Relaxed structures: GaAl2BP4

Biaxial strain was applied to GaAl2BP4 in the (0001) plane. Positive strain is tensile. Indices refer to the conventional cell of the ordered crystal (R3m). The atoms and the rest of the lattice relaxed, so that the only stress is the imposed one.

GaAl2BP4 (R3m), -2.4% biaxial strain in the (0001) plane, relaxed in r2SCAN:
{"group": "R3m", "cell": {"a": 3.627, "c": 37.117}, "sites": [["Al", "3a", 0, 0, 0.2499], ["Al", "3a", 0, 0, 0.4949], ["B", "3a", 0, 0, 0.7477], ["Ga", "3a", 0, 0, 0.004], ["P", "3a", 0, 0, 0.1865], ["P", "3a", 0, 0, 0.431], ["P", "3a", 0, 0, 0.6948], ["P", "3a", 0, 0, 0.9412]]}

GaAl2BP4 (R3m), -2.4% biaxial strain in the (0001) plane, relaxed in PBEsol:
{"group": "R3m", "cell": {"a": 3.611, "c": 37.134}, "sites": [["Al", "3a", 0, 0, 0.5055], ["Al", "3a", 0, 0, 0.7502], ["B", "3a", 0, 0, 0.2522], ["Ga", "3a", 0, 0, 0.9959], ["P", "3a", 0, 0, 0.0585], ["P", "3a", 0, 0, 0.3048], ["P", "3a", 0, 0, 0.5694], ["P", "3a", 0, 0, 0.8135]]}

GaAl2BP4 (R3m), -1.2% biaxial strain in the (0001) plane, relaxed in r2SCAN:
{"group": "R3m", "cell": {"a": 3.672, "c": 36.916}, "sites": [["Al", "3a", 0, 0, 0.2501], ["Al", "3a", 0, 0, 0.4953], ["B", "3a", 0, 0, 0.7477], ["Ga", "3a", 0, 0, 0.0042], ["P", "3a", 0, 0, 0.1863], ["P", "3a", 0, 0, 0.431], ["P", "3a", 0, 0, 0.6946], ["P", "3a", 0, 0, 0.9409]]}

GaAl2BP4 (R3m), -1.2% biaxial strain in the (0001) plane, relaxed in PBEsol:
{"group": "R3m", "cell": {"a": 3.655, "c": 36.917}, "sites": [["Al", "3a", 0, 0, 0.5051], ["Al", "3a", 0, 0, 0.75], ["B", "3a", 0, 0, 0.2522], ["Ga", "3a", 0, 0, 0.9957], ["P", "3a", 0, 0, 0.0588], ["P", "3a", 0, 0, 0.3051], ["P", "3a", 0, 0, 0.5694], ["P", "3a", 0, 0, 0.8137]]}

GaAl2BP4 (R3m), +1.2% biaxial strain in the (0001) plane, relaxed in r2SCAN:
{"group": "R3m", "cell": {"a": 3.761, "c": 36.532}, "sites": [["Al", "3a", 0, 0, 0.504], ["Al", "3a", 0, 0, 0.7495], ["B", "3a", 0, 0, 0.2524], ["Ga", "3a", 0, 0, 0.9954], ["P", "3a", 0, 0, 0.0597], ["P", "3a", 0, 0, 0.306], ["P", "3a", 0, 0, 0.5689], ["P", "3a", 0, 0, 0.8141]]}

GaAl2BP4 (R3m), +1.2% biaxial strain in the (0001) plane, relaxed in PBEsol:
{"group": "R3m", "cell": {"a": 3.744, "c": 36.497}, "sites": [["Al", "3a", 0, 0, 0.5043], ["Al", "3a", 0, 0, 0.7495], ["B", "3a", 0, 0, 0.2522], ["Ga", "3a", 0, 0, 0.9953], ["P", "3a", 0, 0, 0.0595], ["P", "3a", 0, 0, 0.3057], ["P", "3a", 0, 0, 0.5693], ["P", "3a", 0, 0, 0.8141]]}

GaAl2BP4 (R3m), +2.4% biaxial strain in the (0001) plane, relaxed in r2SCAN:
{"group": "R3m", "cell": {"a": 3.805, "c": 36.35}, "sites": [["Al", "3a", 0, 0, 0.2507], ["Al", "3a", 0, 0, 0.4963], ["B", "3a", 0, 0, 0.7476], ["Ga", "3a", 0, 0, 0.0047], ["P", "3a", 0, 0, 0.1857], ["P", "3a", 0, 0, 0.4311], ["P", "3a", 0, 0, 0.6938], ["P", "3a", 0, 0, 0.94]]}

GaAl2BP4 (R3m), +2.4% biaxial strain in the (0001) plane, relaxed in PBEsol:
{"group": "R3m", "cell": {"a": 3.788, "c": 36.295}, "sites": [["Al", "3a", 0, 0, 0.2507], ["Al", "3a", 0, 0, 0.496], ["B", "3a", 0, 0, 0.7478], ["Ga", "3a", 0, 0, 0.0048], ["P", "3a", 0, 0, 0.1856], ["P", "3a", 0, 0, 0.4307], ["P", "3a", 0, 0, 0.6941], ["P", "3a", 0, 0, 0.9402]]}

GaAl2BP4 (R3m), +2.4% biaxial strain in the (0001) plane, other dimensions held, relaxed in r2SCAN:
{"group": "R3m", "cell": {"a": 3.805, "c": 36.722}, "sites": [["Al", "3a", 0, 0, 0.2507], ["Al", "3a", 0, 0, 0.4962], ["B", "3a", 0, 0, 0.7474], ["Ga", "3a", 0, 0, 0.0046], ["P", "3a", 0, 0, 0.1858], ["P", "3a", 0, 0, 0.4312], ["P", "3a", 0, 0, 0.694], ["P", "3a", 0, 0, 0.9401]]}

GaAl2BP4 (R3m), +2.4% biaxial strain in the (0001) plane, other dimensions held, relaxed in PBEsol:
{"group": "R3m", "cell": {"a": 3.788, "c": 36.704}, "sites": [["Al", "3a", 0, 0, 0.2506], ["Al", "3a", 0, 0, 0.4959], ["B", "3a", 0, 0, 0.7476], ["Ga", "3a", 0, 0, 0.0048], ["P", "3a", 0, 0, 0.1858], ["P", "3a", 0, 0, 0.4308], ["P", "3a", 0, 0, 0.6942], ["P", "3a", 0, 0, 0.9404]]}
